Relaxed structures: LaRuSi

In LaRuSi, one Si atom in 8 was replaced by Al, Ge or As. All runs used one cell of 24 atoms, in which the atoms and the lattice relaxed.

Al substituting for Si in LaRuSi (P4/nmm), 1 in 8, relaxed in PBE (VASP):
{"group": "I4mm", "cell": {"a": 8.572, "c": 14.283}, "sites": [["Al", "2a", 0, 0, 0.663], ["La", "2a", 0, 0, 0.4066], ["La", "2a", 0, 0, 0.9054], ["La", "4b", 0, 0.5, 0.4073], ["La", "8c", 0.2471, 0.2471, 0.0926], ["Ru", "8d", 0, 0.2494, 0.2499], ["Ru", "8d", 0, 0.2543, 0.752], ["Si", "2a", 0, 0, 0.1678], ["Si", "4b", 0, 0.5, 0.1675], ["Si", "8c", 0.2497, 0.2497, 0.3324]]}

Ge substituting for Si in LaRuSi (P4/nmm), 1 in 8, relaxed in PBE (VASP):
{"group": "I4mm", "cell": {"a": 8.53, "c": 14.33}, "sites": [["Ge", "2a", 0, 0, 0.6563], ["La", "2a", 0, 0, 0.4078], ["La", "2a", 0, 0, 0.9068], ["La", "4b", 0, 0.5, 0.4081], ["La", "8c", 0.2474, 0.2474, 0.0926], ["Ru", "8d", 0, 0.25, 0.2508], ["Ru", "8d", 0, 0.2513, 0.7505], ["Si", "2a", 0, 0, 0.1687], ["Si", "4b", 0, 0.5, 0.1678], ["Si", "8c", 0.2495, 0.2495, 0.8333]]}

As substituting for Si in LaRuSi (P4/nmm), 1 in 8, relaxed in PBE (VASP):
{"group": "I4mm", "cell": {"a": 8.499, "c": 14.382}, "sites": [["As", "2a", 0, 0, 0.655], ["La", "2a", 0, 0, 0.4082], ["La", "2a", 0, 0, 0.9079], ["La", "4b", 0, 0.5, 0.408], ["La", "8c", 0.2467, 0.2467, 0.0924], ["Ru", "8d", 0, 0.2494, 0.7498], ["Ru", "8d", 0, 0.2505, 0.251], ["Si", "2a", 0, 0, 0.1693], ["Si", "4b", 0, 0.5, 0.1676], ["Si", "8c", 0.2492, 0.2492, 0.8339]]}
